Hf6RuRh (I4/mmm)

This crystal was built from Zr6RuRh (I4/mmm) by replacing Zr by Hf.

Method
r2SCAN: meta-GGA DFT (our DFT code), gave the structure
HSE06: hybrid DFT (our DFT code), relaxed for itself
PBEsol: plane-wave DFT (our DFT code), relaxed for itself
PET-OMat-S: machine-learned potential, relaxed for itself

Computing times, on virtual CPUs of a shared AMD EPYC server
Method | k-points | One run
r2SCAN (our DFT code) | 8×8×8 | 80 s on 1 CPU
r2SCAN (VASP) | 8×8×8 | not given
PBEsol (our DFT code) | 8×8×8 | 58 s on 1 CPU
MS-PBEl (VASP) | 8×8×8 | not given
r2SCAN+SOC (our DFT code) | 8×8×8 | 70 s on 4 CPUs
HSE06 (our DFT code) | 7×7×7 | 43 s on 12 CPUs
PET-OMat-S | n/a | under 1 s on 1 CPU
PBEsol+DMFT (w2dynamics) | 8×8×8 | not given
One run is the wall time to compute the 8-atom cell from scratch, at fixed geometry with those k-points, plus any analysis of its bands, orbitals and charges, which differs between methods. DMFT's k-points and times are for primitive cells, which can have fewer atoms, and one run covers its bands and all the iterations of its loop.

HSE06 tends to make a metal's bands too wide and its moments too large, so a GGA is often nearer to measurement. The density of states is a broadened average over interpolated bands, and can be 20% or more from the value at the Fermi level itself.

Structure
Tetragonal, I4/mmm (No. 139), with a = 4.589 Å, c = 14.814 Å
Hf 4e (0, 0, 0.2490), 8g (0, 1/2, 0.1093)
Ru 2a (0, 0, 0)
Rh 2b (0, 0, 1/2)

Properties
Property | r2SCAN | HSE06 | PBEsol | PET-OMat-S
Formation energy (eV/atom) | −0.400 | −0.438 | −0.375 | −0.391
Volume per atom (Å³) | 19.49 | 19.71 | 18.94 | 19.63
Bulk modulus (GPa) | 136 | 136 | 140 | 131
Density of states at E_F (states/eV per atom) | 0.96 | 0.71 | 1.01 | n/a
Shear modulus (GPa) | 62 | 69 | 61 | 59
Debye temperature from elasticity (K) | 264 | 279 | 260 | 257
Highest phonon at Γ (cm⁻¹) | n/a | 161 | 153 | 154

It has no band gap in r2SCAN. It has none in HSE06 either. Dynamical mean-field theory (PBEsol+DMFT in w2dynamics; U = 4.5 eV and J = 0.67 eV on Rh d; U = 4.7 eV and J = 0.62 eV on Ru d) describes the paramagnet at 600 K. Such results depend on U and J. The paramagnet is a Fermi liquid. It has a mass enhancement of 1.0 and no large unscreened d moment.

Stability
At 0 K, PBEsol finds no imaginary vibration at the zone centre.